Orthorhombic Cu2BiSbS2F4 from first principles

Cu2BiSbS2F4 was built from CuBiSF2 (Cmcm) by replacing 50% of the Bi by Sb in an ordered pattern.

The geometry is from HSE06 (VASP, 520 eV cutoff) under symmetry constraints. Values from r2SCAN (VASP) and the machine-learned potential PET-MAD-S 1.6 follow a separate relaxation.

Computing times, on virtual CPUs of a shared Intel Xeon server
Method | k-points | One run
HSE06 (VASP) | 4×4×2 | not given
r2SCAN (VASP) | 7×7×3 | not given
rSCAN (GPAW) | 7×7×3 | 6.8 min on 4 CPUs
N12-SX (VASP) | 4×4×2 | not given
PET-MAD-S 1.6 | n/a | under 1 s on 1 CPU
One run is the wall time to compute the 10-atom cell from scratch, at fixed geometry with those k-points, plus any analysis of its bands, orbitals and charges, which differs between methods. Semilocal runs correct the energies, forces and stresses of HSE06 (VASP) for a coarse k-mesh, and a single run's time leaves them out.

A machine-learned potential finds that this structure, once disturbed, distorts and gains at least 10 meV per atom. Spin-orbit coupling is left out of the properties listed below, though the crystal holds Bi and Sb. The formation energy's elemental references include the S8 molecule. The HSE06 k-mesh is coarse, which can put its gap about 0.05 eV off.

{"space_group": "Amm2 (No. 38)", "abc_angstrom": [7.135, 3.856, 13.062], "angles": [90, 90, 90], "sites": [["F", "4c", 0.2006, 0, 0.3146], ["F", "4c", 0.3085, 0, 0.6862], ["S", "2b", 0.5, 0, 0.9061], ["S", "2a", 0, 0, 0.0892], ["Cu", "4c", 0.2533, 0, 0.0005], ["Sb", "2b", 0.5, 0, 0.2696], ["Bi", "2a", 0, 0, 0.7326]]}

Property | HSE06 | r2SCAN | PET-MAD-S 1.6
Band gap (eV) | 3.16 | 2.00 | n/a
Formation energy (eV/atom) | −1.353 | −1.409 | −1.403
Volume per atom (Å³) | 17.97 | 17.24 | 17.33
Harmonic-mean electron mass (m_e) | n/a | 0.458 | n/a

In HSE06 the gap is indirect; the valence edge is mainly Cu d; the conduction edge is mainly Sb p. mBEEF in the program VASP has no result, as its relaxation didn't settle in 14 steps.

At 0 K, PBEsol in the program VASP finds it unstable, with imaginary vibration at the zone centre (down to 65i cm⁻¹).